Relaxed structures: VC

In VC, a fraction x of the V atoms was replaced by W. Every composition used one cell of 8 atoms with 4 of these sites, and the atoms and the lattice relaxed.

V3WC4 (Fmm2), relaxed in PBEsol (GPAW):
{"group": "Fmm2", "cell": {"a": 5.413, "b": 5.664, "c": 9.82}, "sites": [["C", "8b", 0.25, 0.25, 0.4147], ["C", "8d", 0.2481, 0, 0.1685], ["V", "4a", 0, 0, 0.5029], ["V", "8c", 0, 0.246, 0.749], ["W", "4a", 0, 0, 0.9996]]}

VWC2 (Imm2), relaxed in r2SCAN (VASP):
{"group": "Imm2", "cell": {"a": 2.887, "b": 5.509, "c": 4.975}, "sites": [["C", "4d", 0, 0.2484, 0.3333], ["V", "2a", 0, 0, 0.9977], ["W", "2b", 0, 0.5, 0.0021]]}

VWC2 (Imm2), relaxed in PBEsol (GPAW):
{"group": "Imm2", "cell": {"a": 2.866, "b": 5.497, "c": 4.935}, "sites": [["C", "4d", 0, 0.2509, 0.3334], ["V", "2b", 0, 0.5, 0.9986], ["W", "2a", 0, 0, 0.0011]]}

VW3C4 (Fmm2), relaxed in PBEsol (GPAW):
{"group": "Fmm2", "cell": {"a": 5.583, "b": 5.749, "c": 9.974}, "sites": [["C", "8b", 0.25, 0.25, 0.4178], ["C", "8d", 0.2499, 0, 0.6654], ["V", "4a", 0, 0, 0.9995], ["W", "4a", 0, 0, 0.4998], ["W", "8c", 0, 0.2498, 0.7505]]}

WC (P-6m2), relaxed in r2SCAN (VASP):
{"group": "P-6m2", "cell": {"a": 2.917, "c": 2.84}, "sites": [["C", "1b", 0, 0, 0.5], ["W", "1e", "2/3", "1/3", 0]]}
